Magnetic moments of Ni2VP2O9 (I4cm)

The starting structure is that of Zn2VP2O9 (I4cm), with Zn replaced by Ni.

Method
VASP relaxed the atoms and the lattice in PBE+U, with PBE PAW potentials (O, P, V_pv, Ni_pv), a 520 eV cutoff, Gaussian smearing of 0.05 eV, U = 3.25 eV on V d, U = 6.2 eV on Ni d and 4×4×4 k-points along the computed cell's own vectors. r2SCAN was run once at that geometry, with no U, from the same starting spins. The spins are collinear and spin–orbit coupling is left out, so no moment has an orbital part. An atom's moment is the part within a sphere round it, so the atoms' moments needn't add up to the cell's. In a test, such moments on V to Ni lay typically 0.2 to 0.4 μB from measured ordered moments. In a test, a search of spin orders like the one below ended with antiparallel spins for three in four known antiferromagnets, and with parallel ones for seven in eight ferromagnets.

Computing times, on virtual CPUs of a shared Intel Xeon server
Method | k-points | Work | Runs | Total CPU time
PBE+U (VASP) | 4×4×4 | 1 cell of 28 atoms, relaxed | 12 | 19 h
r2SCAN (VASP) | 4×4×4 | 1 cell of 28 atoms, fixed geometry | 1 | 2.6 h
A total includes any relaxation, mostly from another method's geometry, and further runs for band edges, spin states, other properties or references, whose cells and meshes can differ.

The PBE+U formation energy is against the pure elements, each relaxed by the same method but with no U on V or Ni. It includes the fitted corrections of Wang et al. (2021) that the Materials Project uses: −0.687 eV for each O, −1.700 eV for each V and −2.541 eV for each Ni. In a test on known compounds, such values lay typically 0.05 eV per atom from measured enthalpies, and over 0.18 in one case of ten. It doesn't show whether the crystal is stable against other compounds.

Structure
The crystal is tetragonal, I4cm (No. 108), with a = 9.081 Å, c = 8.780 Å. These and the sites are of the conventional cell, and the computed one has 28 atoms.

Element | Site | Position | Spin moment in PBE+U (μB) | Spin moment in r2SCAN (μB)
O | 4a | 0, 0, 0.0759 | 0.14 | 0.17
O | 8c | 0.3957, 0.1043, 0.2545 | 0.04 | 0.07
O | 16d | 0.1386, 0.1720, 0.3432 | 0.03 | 0.04
O | 8c | 0.1468, 0.3532, 0.0344 | 0.03 | 0.04
P | 8c | 0.3083, 0.1917, 0.3775 | 0.01 | 0.01
V | 4a | 0, 0, 0.3905 | −1.09 | −1.07
Ni | 8c | 0.1173, 0.3827, 0.2504 | 1.81 | 1.72

Results
Property | Method and value
Net spin moment of the 28-atom cell | PBE+U gives 6.00 μB, r2SCAN gives 6.00 μB
Formation energy | PBE+U gives −2.287 eV/atom
Volume | PBE+U gives 12.93 Å³ per atom

In PBE+U the state given has antiparallel spins that don't cancel, and a gap at the computed k-points. Its spins started with sizes of 3 μB on V and 3 μB on Ni. The crystal was first relaxed from a start with parallel spins, and two other patterns of signs were then tried at that geometry. The lower lay 5 meV per atom of Ni or V below the first state, so it was relaxed in its turn and is the one given. The first had parallel spins, with a net moment of 10.00 μB for this cell. So small a difference leaves the true order open. The relaxation kept the symmetry of the atoms and their starting spins. Any distortions of under 0.02 Å were then averaged out.